Relaxed structures: RbVF3

In RbVF3, every V atom was replaced by Nb or Ta. Each began in the structure of RbVF3, and the atoms and the lattice relaxed within its symmetry.

RbVF3 (Pm-3m), spin-polarized, relaxed in r2SCAN (our DFT code):
{"group": "Pm-3m", "cell": {"a": 4.17}, "sites": [["F", "3c", 0, 0.5, 0.5], ["Rb", "1a", 0, 0, 0], ["V", "1b", 0.5, 0.5, 0.5]]}

RbVF3 (Pm-3m), spin-polarized, relaxed in MS-PBEl (VASP):
{"group": "Pm-3m", "cell": {"a": 4.248}, "sites": [["F", "3c", 0, 0.5, 0.5], ["Rb", "1a", 0, 0, 0], ["V", "1b", 0.5, 0.5, 0.5]]}

RbVF3 (Pm-3m), spin-polarized, relaxed in r2SCAN+D3(BJ) (our DFT code):
{"group": "Pm-3m", "cell": {"a": 4.153}, "sites": [["F", "3c", 0, 0.5, 0.5], ["Rb", "1a", 0, 0, 0], ["V", "1b", 0.5, 0.5, 0.5]]}

RbVF3 (Pm-3m), spin-polarized, relaxed in HSE06 (our DFT code):
{"group": "Pm-3m", "cell": {"a": 4.197}, "sites": [["F", "3c", 0, 0.5, 0.5], ["Rb", "1a", 0, 0, 0], ["V", "1b", 0.5, 0.5, 0.5]]}

RbNbF3 (Pm-3m), relaxed in r2SCAN (our DFT code) (doubtful: the cells may be in different spin or electronic states, so their differences needn't come from the stated change):
{"group": "Pm-3m", "cell": {"a": 4.32}, "sites": [["F", "3c", 0, 0.5, 0.5], ["Nb", "1b", 0.5, 0.5, 0.5], ["Rb", "1a", 0, 0, 0]]}

RbNbF3 (Pm-3m), relaxed in PBEsol (our DFT code) (doubtful: the cells may be in different spin or electronic states, so their differences needn't come from the stated change):
{"group": "Pm-3m", "cell": {"a": 4.286}, "sites": [["F", "3c", 0, 0.5, 0.5], ["Nb", "1b", 0.5, 0.5, 0.5], ["Rb", "1a", 0, 0, 0]]}

RbNbF3 (Pm-3m), relaxed in r2SCAN+D3(BJ) (our DFT code) (doubtful: the cells may be in different spin or electronic states, so their differences needn't come from the stated change):
{"group": "Pm-3m", "cell": {"a": 4.305}, "sites": [["F", "3c", 0, 0.5, 0.5], ["Nb", "1b", 0.5, 0.5, 0.5], ["Rb", "1a", 0, 0, 0]]}

RbNbF3 (Pm-3m), relaxed in HSE06 (our DFT code) (doubtful: the cells may be in different spin or electronic states, so their differences needn't come from the stated change):
{"group": "Pm-3m", "cell": {"a": 4.322}, "sites": [["F", "3c", 0, 0.5, 0.5], ["Nb", "1b", 0.5, 0.5, 0.5], ["Rb", "1a", 0, 0, 0]]}

RbTaF3 (Pm-3m), unstable to distortion according to a learned potential, relaxed in MS-PBEl (VASP) (doubtful: the cells may be in different spin or electronic states, so their differences needn't come from the stated change):
{"group": "Pm-3m", "cell": {"a": 4.358}, "sites": [["F", "3c", 0, 0.5, 0.5], ["Rb", "1a", 0, 0, 0], ["Ta", "1b", 0.5, 0.5, 0.5]]}

RbTaF3 (Pm-3m), unstable to distortion according to a learned potential, relaxed in r2SCAN+D3(BJ) (our DFT code) (doubtful: the cells may be in different spin or electronic states, so their differences needn't come from the stated change):
{"group": "Pm-3m", "cell": {"a": 4.294}, "sites": [["F", "3c", 0, 0.5, 0.5], ["Rb", "1a", 0, 0, 0], ["Ta", "1b", 0.5, 0.5, 0.5]]}

RbNbF3 (Pm-3m), held on the lattice of RbVF3, relaxed in r2SCAN (our DFT code) (doubtful: the cells may be in different spin or electronic states, so their differences needn't come from the stated change):
{"group": "Pm-3m", "cell": {"a": 4.17}, "sites": [["F", "3c", 0, 0.5, 0.5], ["Nb", "1b", 0.5, 0.5, 0.5], ["Rb", "1a", 0, 0, 0]]}

RbNbF3 (Pm-3m), held on the lattice of RbVF3, relaxed in PBEsol (our DFT code) (doubtful: the cells may be in different spin or electronic states, so their differences needn't come from the stated change):
{"group": "Pm-3m", "cell": {"a": 4.137}, "sites": [["F", "3c", 0, 0.5, 0.5], ["Nb", "1b", 0.5, 0.5, 0.5], ["Rb", "1a", 0, 0, 0]]}

RbNbF3 (Pm-3m), held on the lattice of RbVF3, relaxed in r2SCAN+D3(BJ) (our DFT code) (doubtful: the cells may be in different spin or electronic states, so their differences needn't come from the stated change):
{"group": "Pm-3m", "cell": {"a": 4.153}, "sites": [["F", "3c", 0, 0.5, 0.5], ["Nb", "1b", 0.5, 0.5, 0.5], ["Rb", "1a", 0, 0, 0]]}

RbNbF3 (Pm-3m), held on the lattice of RbVF3, relaxed in HSE06 (our DFT code) (doubtful: the cells may be in different spin or electronic states, so their differences needn't come from the stated change):
{"group": "Pm-3m", "cell": {"a": 4.197}, "sites": [["F", "3c", 0, 0.5, 0.5], ["Nb", "1b", 0.5, 0.5, 0.5], ["Rb", "1a", 0, 0, 0]]}
